HfTaW2Mo2 (Imm2)

This crystal was modelled from HfZrW2Mo2 (Imm2; itself made from ZrW2 by substitution) by replacing Zr by Ta.

VASP relaxed the cell in PBEsol, with PBE PAW potentials (Mo_sv, Hf_pv, Ta_pv, W_sv), a 450 eV cutoff, Gaussian smearing of 0.1 eV. That geometry also served for LAK (VASP). A copy was also relaxed with the machine-learned potential PET-MAD-S 1.6.

Computing times, on virtual CPUs of a shared server
Method | k-points | One run
PBEsol (VASP) | 10×10×10 | 3.9 min on 2 CPUs
LAK (VASP) | 10×10×10 | 4.1 min on 6 CPUs
PET-MAD-S 1.6 | n/a | under 1 s on 1 CPU
One run is the wall time to compute the 6-atom cell from scratch, at fixed geometry with those k-points, plus any analysis of its bands, orbitals and charges, which differs between methods.

The density of states is a broadened average over interpolated bands, and can be 20% or more from the value at the Fermi level itself.

The crystal is orthorhombic (Imm2). Its primitive cell in POSCAR format:
HfTaW2Mo2
1.0
-2.6515 2.6209 3.7293
2.6515 -2.6209 3.7293
2.6515 2.6209 -3.7293
Ta Mo Hf W
1 2 1 2
Direct
0.2499 0.7499 0.5
0.625 0.3751 0.2499
0.1252 0.3751 0.7501
0.0001 0.0001 0
0.6249 0.8745 0.2497
0.6249 0.3752 0.7503

At 0 K, PET-MAD-S 1.6 finds no imaginary vibration in a supercell of 48 atoms.

Method | Formation energy (eV/atom) | Volume per atom (Å³) | Bulk modulus (GPa) | Density of states at E_F (states/eV per atom)
PBEsol | −0.062 | 17.28 | n/a | 0.52
PET-MAD-S 1.6 | −0.087 | 17.42 | 198 | n/a
LAK | n/a | n/a | n/a | 0.43

It has no band gap in PBEsol, and the states at the Fermi level are mainly Mo d and W d.